Relaxed structures: PdAuAl4

In PdAuAl4 at 7.5 GPa, every Au atom was replaced by Li, Ag or Pt. Each began in the structure of PdAuAl4, and the atoms and the lattice relaxed at 7.5 GPa within its symmetry.

PdLiAl4 (R-3m), at 7.5 GPa, relaxed in PBE (GPAW):
{"group": "R-3m", "cell": {"a": 4.107, "c": 19.89}, "sites": [["Al", "6c", 0, 0, 0.1271], ["Al", "6c", 0, 0, 0.3752], ["Li", "3b", 0, 0, 0.5], ["Pd", "3a", 0, 0, 0]]}

PdAgAl4 (R-3m), at 7.5 GPa, relaxed in PBE (GPAW):
{"group": "R-3m", "cell": {"a": 4.155, "c": 20.523}, "sites": [["Ag", "3b", 0, 0, 0.5], ["Al", "6c", 0, 0, 0.1214], ["Al", "6c", 0, 0, 0.3723], ["Pd", "3a", 0, 0, 0]]}

PdPtAl4 (R-3m), at 7.5 GPa, relaxed in PBE (GPAW):
{"group": "R-3m", "cell": {"a": 4.133, "c": 20.21}, "sites": [["Al", "6c", 0, 0, 0.1251], ["Al", "6c", 0, 0, 0.3747], ["Pd", "3a", 0, 0, 0], ["Pt", "3b", 0, 0, 0.5]]}
